Relaxed structures: La3AsS3

A uniaxial stress strained La3AsS3 along [001]. Positive strain is tensile. Indices refer to the conventional cell of the ordered crystal (P21/m). The atoms and the rest of the lattice relaxed, so that the only stress is the imposed one.

La3AsS3 (P21/m), relaxed in HSE06:
{"group": "P2_1/m", "cell": {"a": 8.146, "b": 4.336, "c": 11.677, "beta": 100.5}, "sites": [["As", "2e", 0.3388, 0.25, 0.3633], ["La", "2e", 0.0821, 0.75, 0.3517], ["La", "2e", 0.2694, 0.25, 0.0641], ["La", "2e", 0.4076, 0.25, 0.6392], ["S", "2e", 0.0484, 0.75, 0.1142], ["S", "2e", 0.1534, 0.75, 0.6137], ["S", "2e", 0.4831, 0.25, 0.8807]]}

La3AsS3 (P21/m), relaxed in r2SCAN+SOC:
{"group": "P2_1/m", "cell": {"a": 8.158, "b": 4.35, "c": 11.713, "beta": 100.51}, "sites": [["As", "2e", 0.3387, 0.25, 0.3634], ["La", "2e", 0.0819, 0.75, 0.3519], ["La", "2e", 0.2693, 0.25, 0.0638], ["La", "2e", 0.4075, 0.25, 0.6389], ["S", "2e", 0.048, 0.75, 0.1145], ["S", "2e", 0.1535, 0.75, 0.6138], ["S", "2e", 0.4823, 0.25, 0.8804]]}

La3AsS3 (P21/m), -1.6% uniaxial strain along [001], relaxed in HSE06:
{"group": "P2_1/m", "cell": {"a": 8.17, "b": 4.354, "c": 11.49, "beta": 99.93}, "sites": [["As", "2e", 0.3396, 0.25, 0.3624], ["La", "2e", 0.0841, 0.75, 0.3529], ["La", "2e", 0.2689, 0.25, 0.0642], ["La", "2e", 0.4065, 0.25, 0.6397], ["S", "2e", 0.0487, 0.75, 0.1132], ["S", "2e", 0.1533, 0.75, 0.6167], ["S", "2e", 0.4863, 0.25, 0.8823]]}

La3AsS3 (P21/m), -1.6% uniaxial strain along [001], relaxed in PBEsol:
{"group": "P2_1/m", "cell": {"a": 8.076, "b": 4.319, "c": 11.329, "beta": 100.09}, "sites": [["As", "2e", 0.3385, 0.25, 0.3613], ["La", "2e", 0.0817, 0.75, 0.3527], ["La", "2e", 0.2689, 0.25, 0.0636], ["La", "2e", 0.4057, 0.25, 0.6388], ["S", "2e", 0.0491, 0.75, 0.1117], ["S", "2e", 0.1544, 0.75, 0.6169], ["S", "2e", 0.4868, 0.25, 0.8829]]}

La3AsS3 (P21/m), -1.6% uniaxial strain along [001], relaxed in r2SCAN:
{"group": "P2_1/m", "cell": {"a": 8.183, "b": 4.368, "c": 11.526, "beta": 99.93}, "sites": [["As", "2e", 0.3394, 0.25, 0.3625], ["La", "2e", 0.0839, 0.75, 0.3531], ["La", "2e", 0.2687, 0.25, 0.0638], ["La", "2e", 0.4064, 0.25, 0.6394], ["S", "2e", 0.0483, 0.75, 0.1135], ["S", "2e", 0.1534, 0.75, 0.6168], ["S", "2e", 0.4857, 0.25, 0.882]]}

La3AsS3 (P21/m), -0.8% uniaxial strain along [001], relaxed in HSE06:
{"group": "P2_1/m", "cell": {"a": 8.158, "b": 4.345, "c": 11.583, "beta": 100.22}, "sites": [["As", "2e", 0.3392, 0.25, 0.3628], ["La", "2e", 0.0831, 0.75, 0.3523], ["La", "2e", 0.2692, 0.25, 0.0641], ["La", "2e", 0.4071, 0.25, 0.6394], ["S", "2e", 0.0486, 0.75, 0.1137], ["S", "2e", 0.1533, 0.75, 0.6151], ["S", "2e", 0.4846, 0.25, 0.8815]]}

La3AsS3 (P21/m), -0.8% uniaxial strain along [001], relaxed in PBEsol:
{"group": "P2_1/m", "cell": {"a": 8.063, "b": 4.31, "c": 11.421, "beta": 100.44}, "sites": [["As", "2e", 0.3381, 0.25, 0.3616], ["La", "2e", 0.0804, 0.75, 0.3519], ["La", "2e", 0.2696, 0.25, 0.0638], ["La", "2e", 0.4063, 0.25, 0.6383], ["S", "2e", 0.0492, 0.75, 0.1121], ["S", "2e", 0.1543, 0.75, 0.6151], ["S", "2e", 0.4843, 0.25, 0.8819]]}

La3AsS3 (P21/m), -0.8% uniaxial strain along [001], relaxed in r2SCAN:
{"group": "P2_1/m", "cell": {"a": 8.17, "b": 4.359, "c": 11.619, "beta": 100.23}, "sites": [["As", "2e", 0.339, 0.25, 0.3629], ["La", "2e", 0.0828, 0.75, 0.3525], ["La", "2e", 0.2691, 0.25, 0.0638], ["La", "2e", 0.407, 0.25, 0.6391], ["S", "2e", 0.0483, 0.75, 0.114], ["S", "2e", 0.1535, 0.75, 0.6153], ["S", "2e", 0.4839, 0.25, 0.8812]]}

La3AsS3 (P21/m), +0.8% uniaxial strain along [001], relaxed in HSE06:
{"group": "P2_1/m", "cell": {"a": 8.134, "b": 4.328, "c": 11.77, "beta": 100.78}, "sites": [["As", "2e", 0.3385, 0.25, 0.3639], ["La", "2e", 0.0812, 0.75, 0.3511], ["La", "2e", 0.2695, 0.25, 0.0639], ["La", "2e", 0.4082, 0.25, 0.639], ["S", "2e", 0.0482, 0.75, 0.1147], ["S", "2e", 0.1534, 0.75, 0.6123], ["S", "2e", 0.4819, 0.25, 0.88]]}

La3AsS3 (P21/m), +0.8% uniaxial strain along [001], relaxed in PBEsol:
{"group": "P2_1/m", "cell": {"a": 8.035, "b": 4.294, "c": 11.605, "beta": 101.13}, "sites": [["As", "2e", 0.3371, 0.25, 0.3624], ["La", "2e", 0.0777, 0.75, 0.3504], ["La", "2e", 0.2706, 0.25, 0.0638], ["La", "2e", 0.4074, 0.25, 0.6375], ["S", "2e", 0.0495, 0.75, 0.113], ["S", "2e", 0.1543, 0.75, 0.6116], ["S", "2e", 0.4799, 0.25, 0.88]]}

La3AsS3 (P21/m), +0.8% uniaxial strain along [001], relaxed in r2SCAN:
{"group": "P2_1/m", "cell": {"a": 8.147, "b": 4.341, "c": 11.807, "beta": 100.8}, "sites": [["As", "2e", 0.3383, 0.25, 0.364], ["La", "2e", 0.0808, 0.75, 0.3513], ["La", "2e", 0.2695, 0.25, 0.0636], ["La", "2e", 0.4081, 0.25, 0.6387], ["S", "2e", 0.0479, 0.75, 0.1149], ["S", "2e", 0.1536, 0.75, 0.6124], ["S", "2e", 0.481, 0.25, 0.8797]]}

La3AsS3 (P21/m), +1.6% uniaxial strain along [001], relaxed in HSE06:
{"group": "P2_1/m", "cell": {"a": 8.123, "b": 4.319, "c": 11.863, "beta": 101.05}, "sites": [["As", "2e", 0.3381, 0.25, 0.3645], ["La", "2e", 0.0802, 0.75, 0.3506], ["La", "2e", 0.2696, 0.25, 0.0636], ["La", "2e", 0.4088, 0.25, 0.6389], ["S", "2e", 0.0479, 0.75, 0.1152], ["S", "2e", 0.1535, 0.75, 0.611], ["S", "2e", 0.4809, 0.25, 0.8793]]}

La3AsS3 (P21/m), +1.6% uniaxial strain along [001], relaxed in PBEsol:
{"group": "P2_1/m", "cell": {"a": 8.022, "b": 4.286, "c": 11.697, "beta": 101.47}, "sites": [["As", "2e", 0.3366, 0.25, 0.3629], ["La", "2e", 0.0764, 0.75, 0.3496], ["La", "2e", 0.2709, 0.25, 0.0637], ["La", "2e", 0.408, 0.25, 0.6372], ["S", "2e", 0.0497, 0.75, 0.1134], ["S", "2e", 0.1543, 0.75, 0.6101], ["S", "2e", 0.478, 0.25, 0.8792]]}

La3AsS3 (P21/m), +1.6% uniaxial strain along [001], relaxed in r2SCAN:
{"group": "P2_1/m", "cell": {"a": 8.135, "b": 4.333, "c": 11.9, "beta": 101.09}, "sites": [["As", "2e", 0.3379, 0.25, 0.3646], ["La", "2e", 0.0798, 0.75, 0.3507], ["La", "2e", 0.2696, 0.25, 0.0633], ["La", "2e", 0.4087, 0.25, 0.6385], ["S", "2e", 0.0478, 0.75, 0.1154], ["S", "2e", 0.1537, 0.75, 0.6111], ["S", "2e", 0.4799, 0.25, 0.879]]}

La3AsS3 (P21/m), +1.6% uniaxial strain along [001], relaxed in r2SCAN+SOC:
{"group": "P2_1/m", "cell": {"a": 8.135, "b": 4.333, "c": 11.9, "beta": 101.09}, "sites": [["As", "2e", 0.3379, 0.25, 0.3646], ["La", "2e", 0.0798, 0.75, 0.3507], ["La", "2e", 0.2696, 0.25, 0.0633], ["La", "2e", 0.4087, 0.25, 0.6385], ["S", "2e", 0.0478, 0.75, 0.1154], ["S", "2e", 0.1537, 0.75, 0.6111], ["S", "2e", 0.4799, 0.25, 0.879]]}

La3AsS3 (P21/m), +1.6% uniaxial strain along [001], other dimensions held, relaxed in HSE06:
{"group": "P2_1/m", "cell": {"a": 8.15, "b": 4.336, "c": 11.863, "beta": 100.67}, "sites": [["As", "2e", 0.3389, 0.25, 0.3648], ["La", "2e", 0.0819, 0.75, 0.3513], ["La", "2e", 0.2691, 0.25, 0.0636], ["La", "2e", 0.4084, 0.25, 0.6395], ["S", "2e", 0.0482, 0.75, 0.1154], ["S", "2e", 0.153, 0.75, 0.6115], ["S", "2e", 0.4827, 0.25, 0.8797]]}

La3AsS3 (P21/m), +1.6% uniaxial strain along [001], other dimensions held, relaxed in PBEsol:
{"group": "P2_1/m", "cell": {"a": 8.053, "b": 4.302, "c": 11.697, "beta": 100.95}, "sites": [["As", "2e", 0.3377, 0.25, 0.3634], ["La", "2e", 0.0788, 0.75, 0.3507], ["La", "2e", 0.2701, 0.25, 0.0636], ["La", "2e", 0.4074, 0.25, 0.6381], ["S", "2e", 0.0492, 0.75, 0.1138], ["S", "2e", 0.1538, 0.75, 0.6108], ["S", "2e", 0.4809, 0.25, 0.8798]]}

La3AsS3 (P21/m), +1.6% uniaxial strain along [001], other dimensions held, relaxed in r2SCAN:
{"group": "P2_1/m", "cell": {"a": 8.163, "b": 4.35, "c": 11.9, "beta": 100.68}, "sites": [["As", "2e", 0.3388, 0.25, 0.3649], ["La", "2e", 0.0816, 0.75, 0.3514], ["La", "2e", 0.2692, 0.25, 0.0633], ["La", "2e", 0.4083, 0.25, 0.6392], ["S", "2e", 0.048, 0.75, 0.1156], ["S", "2e", 0.1532, 0.75, 0.6116], ["S", "2e", 0.4819, 0.25, 0.8794]]}
